Relaxed structures: LaRh6Ge3As

In LaRh6Ge3As, one Ge atom in 9 was replaced by Zn, Pb or Bi. All runs used one cell of 33 atoms, in which the atoms and the lattice relaxed.

Zn substituting for Ge in LaRh6Ge3As (P-6m2), 1 in 9, relaxed in r2SCAN:
33
Lattice="7.1506 0.0181 3.9064 -3.5597 6.2016 3.9064 -3.5907 -6.2192 3.9059" pbc="T T T"
Rh -1.443 -3.296 3.904
As -3.582 -2.095 3.909
As 3.567 -2.059 3.906
La 0.016 -0.009 3.906
Rh -3.563 0.379 3.91
Rh -2.109 2.897 3.902
Rh 2.133 2.898 3.908
Rh 3.549 0.38 3.95
Ge -5.011 1.228 5.849
Ge -3.555 3.742 5.84
Rh -1.389 4.966 5.833
Ge -1.401 -4.984 5.851
Zn 1.349 -4.925 5.859
Rh -3.567 -3.722 5.862
Rh 3.592 -3.674 5.857
Ge 0.025 -2.513 5.867
Rh -4.996 -1.262 5.859
Rh -2.151 -1.269 5.857
Rh 2.156 -1.261 5.885
Rh 4.999 -1.228 5.861
Ge -2.139 1.232 5.859
Ge 2.132 1.226 5.878
Ge 5.014 1.255 5.86
Rh 0.003 2.487 5.858
Ge 3.582 3.744 5.87
Rh 1.419 4.928 5.861
La 3.529 -6.159 7.786
As -3.567 -2.069 7.809
La -0.052 0.006 7.838
Rh -3.592 0.378 7.765
Rh -2.114 2.938 7.769
Rh 2.143 2.909 7.813
Rh 1.437 -3.279 7.86

Zn substituting for Ge in LaRh6Ge3As (P-6m2), 1 in 9, relaxed in PBEsol:
33
Lattice="7.1135 0.0176 3.8769 -3.5415 6.1693 3.8769 -3.5718 -6.1866 3.8767" pbc="T T T"
Rh -1.435 -3.28 3.874
As -3.563 -2.082 3.879
As 3.548 -2.048 3.877
La 0.016 -0.009 3.877
Rh -3.544 0.379 3.881
Rh 3.531 0.381 3.916
Rh -2.1 2.88 3.873
Rh 2.123 2.883 3.88
Ge -1.398 -4.959 5.807
Zn 1.352 -4.905 5.815
Rh -3.549 -3.7 5.817
Rh 3.57 -3.655 5.813
Ge 0.023 -2.496 5.823
Rh -4.967 -1.257 5.815
Rh -2.142 -1.263 5.813
Rh 2.146 -1.254 5.839
Rh 4.968 -1.224 5.816
Ge -4.989 1.219 5.805
Ge -2.122 1.223 5.816
Ge 2.117 1.219 5.834
Ge 4.994 1.244 5.814
Rh 0.003 2.479 5.815
Ge -3.539 3.727 5.797
Ge 3.563 3.729 5.826
Rh -1.383 4.938 5.791
Rh 1.409 4.905 5.818
La 3.514 -6.129 7.728
Rh -3.573 0.376 7.71
Rh -2.106 2.921 7.714
Rh 1.429 -3.263 7.797
As -3.55 -2.06 7.751
La -0.048 0.004 7.779
Rh 2.132 2.894 7.754

Zn substituting for Ge in LaRh6Ge3As (P-6m2), 1 in 9, relaxed in HSE06:
33
Lattice="7.125 0.0192 3.8807 -3.5459 6.18 3.8807 -3.5789 -6.1988 3.8802" pbc="T T T"
Rh -1.446 -3.28 3.882
As 3.553 -2.051 3.881
La 0.014 -0.008 3.881
Rh -3.549 0.372 3.886
Rh 3.53 0.372 3.928
Rh -2.096 2.888 3.875
Rh 2.118 2.893 3.879
Ge -1.397 -4.964 5.814
Zn 1.349 -4.911 5.821
Rh -3.558 -3.706 5.823
Rh 3.587 -3.657 5.819
Ge 0.022 -2.507 5.827
Rh -4.979 -1.258 5.821
Rh -2.148 -1.265 5.818
Rh 2.148 -1.258 5.849
Rh 4.98 -1.222 5.821
Ge -4.987 1.227 5.811
Ge -2.136 1.231 5.825
Ge 2.13 1.226 5.838
Ge 4.991 1.254 5.817
Rh 0.003 2.478 5.82
Ge -3.542 3.723 5.803
Ge 3.569 3.725 5.831
Rh -1.382 4.949 5.792
Rh 1.415 4.902 5.823
La 3.525 -6.143 7.74
Rh -3.582 0.37 7.71
Rh -2.102 2.937 7.714
Rh 1.435 -3.262 7.812
As -3.556 -2.06 7.759
As 3.553 -2.07 7.763
La -0.042 0.001 7.782
Rh 2.132 2.902 7.761

Zn substituting for Ge in LaRh6Ge3As (P-6m2), 1 in 9, relaxed in HSEsol:
33
Lattice="7.0686 0.0183 3.8508 -3.5185 6.1307 3.8508 -3.5499 -6.1486 3.8504" pbc="T T T"
Rh -2.081 2.865 3.846
Rh -1.433 -3.256 3.851
As 3.524 -2.035 3.851
La 0.015 -0.008 3.851
Rh -3.521 0.37 3.856
Rh 3.505 0.371 3.895
Rh 2.103 2.869 3.851
Rh -1.371 4.908 5.749
Ge -1.384 -4.924 5.769
Zn 1.338 -4.872 5.776
Rh -3.529 -3.674 5.778
Rh 3.556 -3.628 5.774
Ge 0.022 -2.487 5.783
Rh -2.132 -1.256 5.773
Rh -4.937 -1.249 5.776
Rh 2.133 -1.248 5.803
Rh 4.938 -1.215 5.777
Ge -4.949 1.217 5.767
Ge -2.118 1.221 5.779
Ge 2.112 1.216 5.794
Ge 4.953 1.242 5.773
Rh 0.002 2.462 5.775
Ge -3.515 3.694 5.759
Ge 3.541 3.696 5.786
Rh 1.401 4.866 5.779
La 3.495 -6.093 7.678
Rh 1.424 -3.239 7.749
As 3.525 -2.053 7.703
As -3.528 -2.044 7.7
La -0.044 0.002 7.724
Rh -3.552 0.369 7.654
Rh -2.087 2.91 7.657
Rh 2.115 2.879 7.702

Pb substituting for Ge in LaRh6Ge3As (P-6m2), 1 in 9, relaxed in r2SCAN:
33
Lattice="7.2094 0.0201 3.9247 -3.5873 6.2536 3.9247 -3.6209 -6.2715 3.9224" pbc="T T T"
Rh 1.438 -3.239 3.843
Rh -1.461 -3.313 3.945
As -3.604 -2.081 3.927
La -0.01 0.006 3.924
Rh -3.589 0.39 3.924
Rh -2.131 2.915 3.924
Rh 2.139 2.923 3.903
As 0.001 4.163 3.921
Rh 3.525 0.375 4.004
La -3.511 6.214 3.957
Ge -1.506 -5.019 5.892
Pb 1.463 -5.025 5.885
Rh -3.623 -3.732 5.877
Rh 3.709 -3.639 5.89
Ge -0.027 -2.456 5.878
Rh -5.04 -1.27 5.885
Rh -2.199 -1.266 5.893
Rh 2.162 -1.256 5.907
Rh 5.044 -1.226 5.881
Ge -5.046 1.238 5.868
Ge -2.142 1.231 5.896
Ge 2.151 1.256 5.895
Ge 5.073 1.261 5.876
Rh -0.003 2.5 5.892
Ge -3.599 3.764 5.877
Ge 3.615 3.772 5.905
Rh 1.419 4.863 5.882
Rh -1.417 5.01 5.866
La 0.074 -0.045 7.815
Rh -3.684 0.367 7.767
Rh 2.177 2.927 7.849
As 0.017 4.173 7.849
Rh 1.43 -3.243 7.927

Pb substituting for Ge in LaRh6Ge3As (P-6m2), 1 in 9, relaxed in PBEsol:
33
Lattice="7.1699 0.0209 3.8946 -3.5669 6.2198 3.8946 -3.602 -6.2388 3.8926" pbc="T T T"
Rh 1.427 -3.223 3.819
Rh -1.452 -3.298 3.912
As -3.583 -2.069 3.897
La -0.009 0.006 3.894
Rh -3.569 0.39 3.894
Rh -2.121 2.897 3.894
Rh 2.131 2.908 3.876
As 0.001 4.139 3.89
La -3.491 6.181 3.927
Rh 3.506 0.377 3.969
Ge -1.497 -4.997 5.847
Pb 1.463 -5.003 5.84
Rh -3.602 -3.711 5.831
Rh 3.683 -3.615 5.845
Ge -0.023 -2.443 5.834
Rh -5.011 -1.265 5.84
Rh -2.189 -1.263 5.849
Rh 5.012 -1.219 5.835
Ge -5.024 1.228 5.823
Ge 5.049 1.254 5.829
Rh -0.004 2.491 5.847
Ge -3.581 3.747 5.831
Rh 1.406 4.839 5.837
Rh -1.408 4.979 5.822
Rh 2.155 -1.248 5.861
Ge -2.127 1.221 5.854
Ge 2.135 1.25 5.851
Ge 3.595 3.759 5.86
Rh -3.664 0.363 7.714
La 0.072 -0.045 7.755
Rh 2.164 2.912 7.788
As 0.015 4.152 7.788
Rh 1.422 -3.225 7.861

Pb substituting for Ge in LaRh6Ge3As (P-6m2), 1 in 9, relaxed in HSE06:
33
Lattice="7.1802 0.0223 3.8957 -3.5708 6.2294 3.8957 -3.6083 -6.2497 3.8936" pbc="T T T"
Rh 1.441 -3.223 3.82
Rh -1.462 -3.298 3.915
As -3.589 -2.074 3.898
La -0.009 0.006 3.895
Rh -3.576 0.38 3.896
Rh -2.116 2.908 3.894
Rh 2.126 2.916 3.875
As 0.002 4.147 3.892
La -3.496 6.188 3.927
Rh 3.513 0.365 3.97
Ge -1.498 -4.998 5.848
Pb 1.449 -5.002 5.842
Rh -3.609 -3.719 5.833
Rh 3.686 -3.626 5.847
Ge -0.028 -2.452 5.836
Rh -5.019 -1.268 5.842
Rh 5.02 -1.223 5.838
Ge -5.021 1.236 5.827
Ge 5.048 1.259 5.832
Rh -0.001 2.494 5.848
Ge -3.582 3.741 5.835
Rh 1.413 4.852 5.838
Rh -1.41 4.991 5.822
Rh -2.191 -1.263 5.85
Rh 2.154 -1.251 5.864
Ge -2.137 1.23 5.854
Ge 2.15 1.255 5.851
Ge 3.6 3.754 5.859
Rh -3.667 0.354 7.715
La 0.074 -0.043 7.759
Rh 2.161 2.921 7.791
As 0.019 4.158 7.791
Rh 1.433 -3.227 7.864

Pb substituting for Ge in LaRh6Ge3As (P-6m2), 1 in 9, relaxed in HSEsol:
33
Lattice="7.1235 0.0217 3.866 -3.543 6.18 3.866 -3.5795 -6.1998 3.8641" pbc="T T T"
Rh 1.428 -3.2 3.793
Rh 2.111 2.893 3.846
Rh -1.449 -3.274 3.885
As -3.56 -2.057 3.868
La -0.009 0.006 3.865
Rh -3.548 0.379 3.866
Rh 3.486 0.365 3.938
Rh -2.101 2.884 3.865
As 0.002 4.113 3.862
La -3.471 6.141 3.896
Ge -1.485 -4.96 5.803
Pb 1.44 -4.964 5.797
Rh -3.58 -3.687 5.789
Rh 3.655 -3.596 5.803
Ge -0.026 -2.433 5.791
Rh -4.977 -1.259 5.797
Rh -2.175 -1.255 5.806
Rh 2.141 -1.242 5.818
Rh 4.978 -1.214 5.793
Ge -4.983 1.225 5.783
Ge -2.12 1.219 5.809
Ge 2.131 1.245 5.806
Ge 5.008 1.249 5.787
Rh -0.002 2.477 5.803
Ge -3.555 3.713 5.79
Ge 3.572 3.725 5.814
Rh 1.4 4.814 5.794
Rh -1.397 4.948 5.779
La 0.071 -0.042 7.7
Rh -3.637 0.352 7.659
Rh 2.144 2.898 7.731
As 0.018 4.125 7.731
Rh 1.421 -3.203 7.802

Bi substituting for Ge in LaRh6Ge3As (P-6m2), 1 in 9, relaxed in r2SCAN:
33
Lattice="7.2224 0.0117 3.9228 -3.601 6.2606 3.9228 -3.62 -6.27 3.9203" pbc="T T T"
Rh 1.437 -3.252 3.85
Rh -1.46 -3.317 3.946
As -3.604 -2.069 3.926
La -0.012 0.008 3.922
Rh -3.6 0.399 3.921
Rh -2.145 2.92 3.923
As -0.009 4.157 3.917
Rh 3.535 0.383 3.994
La -3.514 6.203 3.965
Ge -1.525 -5.018 5.892
Bi 1.488 -5.038 5.882
Rh -3.631 -3.729 5.871
Rh 3.716 -3.655 5.89
Ge -0.036 -2.439 5.872
Rh -5.047 -1.265 5.882
Rh -2.205 -1.259 5.893
Rh 2.17 -1.253 5.895
Rh 5.048 -1.24 5.877
Ge -5.057 1.242 5.867
Ge -2.14 1.233 5.889
Ge 5.085 1.25 5.878
Ge 2.154 1.26 5.887
Rh -0.002 2.51 5.89
Ge -3.614 3.767 5.88
Ge 3.619 3.772 5.899
Rh 1.423 4.871 5.877
Rh -1.43 5.01 5.872
Rh -1.477 -3.345 7.819
La 0.094 -0.045 7.802
Rh -3.689 0.377 7.774
Rh 2.178 2.925 7.845
As 0.015 4.174 7.845
Rh 1.432 -3.251 7.913

Bi substituting for Ge in LaRh6Ge3As (P-6m2), 1 in 9, relaxed in PBEsol:
33
Lattice="7.1811 0.0124 3.8942 -3.5798 6.2252 3.8942 -3.6 -6.2355 3.8919" pbc="T T T"
Rh 1.427 -3.235 3.826
Rh -1.451 -3.302 3.914
As -3.582 -2.057 3.899
La -0.011 0.008 3.893
Rh -3.58 0.398 3.892
Rh -2.134 2.902 3.895
As -0.008 4.132 3.888
La -3.495 6.171 3.936
Rh 3.516 0.383 3.961
Ge -1.515 -4.995 5.849
Bi 1.485 -5.014 5.839
Rh -3.609 -3.706 5.827
Rh 3.69 -3.63 5.847
Ge -0.031 -2.424 5.83
Rh -5.017 -1.26 5.839
Rh 5.016 -1.232 5.834
Ge -5.034 1.232 5.824
Ge -2.126 1.223 5.848
Ge 5.06 1.243 5.833
Ge 2.137 1.252 5.846
Rh -0.004 2.499 5.847
Ge -3.595 3.75 5.835
Rh 1.409 4.846 5.834
Rh -1.418 4.977 5.829
Rh -2.194 -1.256 5.851
Rh 2.162 -1.247 5.852
Ge 3.598 3.757 5.857
La 0.091 -0.045 7.745
Rh -3.667 0.374 7.722
Rh -1.466 -3.326 7.765
Rh 2.165 2.909 7.788
As 0.013 4.152 7.788
Rh 1.425 -3.233 7.851

Bi substituting for Ge in LaRh6Ge3As (P-6m2), 1 in 9, relaxed in HSE06:
33
Lattice="7.1928 0.0154 3.8924 -3.583 6.2368 3.8924 -3.6085 -6.2502 3.8903" pbc="T T T"
Rh 1.442 -3.235 3.828
Rh -1.461 -3.301 3.915
As -3.588 -2.062 3.898
La -0.009 0.006 3.892
Rh -3.588 0.387 3.892
Rh -2.129 2.915 3.892
As -0.007 4.14 3.885
La -3.499 6.176 3.933
Rh 3.524 0.37 3.955
Ge -1.518 -4.998 5.845
Bi 1.472 -5.016 5.837
Rh -3.618 -3.717 5.825
Rh 3.688 -3.642 5.846
Ge -0.038 -2.435 5.829
Rh -5.028 -1.263 5.837
Rh -2.197 -1.257 5.849
Rh 2.16 -1.246 5.849
Rh 5.023 -1.237 5.833
Ge -5.032 1.239 5.827
Ge -2.133 1.232 5.844
Ge 5.06 1.248 5.832
Ge 2.154 1.26 5.84
Rh 0.001 2.506 5.843
Ge -3.596 3.743 5.836
Ge 3.605 3.755 5.849
Rh 1.416 4.865 5.829
Rh -1.424 4.991 5.827
La 0.096 -0.041 7.743
Rh -3.671 0.36 7.722
Rh -1.48 -3.333 7.758
Rh 1.437 -3.234 7.844
Rh 2.161 2.921 7.784
As 0.019 4.158 7.784

Bi substituting for Ge in LaRh6Ge3As (P-6m2), 1 in 9, relaxed in HSEsol:
33
Lattice="7.1358 0.0154 3.8628 -3.5546 6.1875 3.8628 -3.5802 -6.2011 3.8609" pbc="T T T"
Rh 1.43 -3.211 3.8
Rh -1.45 -3.276 3.885
As -3.559 -2.046 3.868
La -0.008 0.006 3.862
Rh -3.56 0.385 3.862
Rh 3.497 0.368 3.924
Rh -2.113 2.892 3.862
As -0.007 4.107 3.856
La -3.472 6.128 3.903
Ge -1.505 -4.96 5.8
Bi 1.462 -4.977 5.793
Rh -3.589 -3.686 5.781
Rh 3.659 -3.612 5.802
Ge -0.036 -2.416 5.785
Rh -4.986 -1.254 5.793
Rh -2.182 -1.249 5.805
Rh 2.146 -1.237 5.804
Rh 4.981 -1.228 5.789
Ge -4.993 1.229 5.783
Ge -2.117 1.222 5.8
Ge 2.136 1.25 5.796
Ge 5.02 1.239 5.787
Rh 0 2.489 5.799
Ge -3.569 3.714 5.791
Ge 3.576 3.726 5.804
Rh 1.403 4.826 5.785
Rh -1.41 4.949 5.783
Rh -1.467 -3.306 7.701
La 0.093 -0.04 7.684
Rh -3.642 0.357 7.665
Rh 2.144 2.898 7.725
As 0.018 4.126 7.725
Rh 1.426 -3.209 7.783
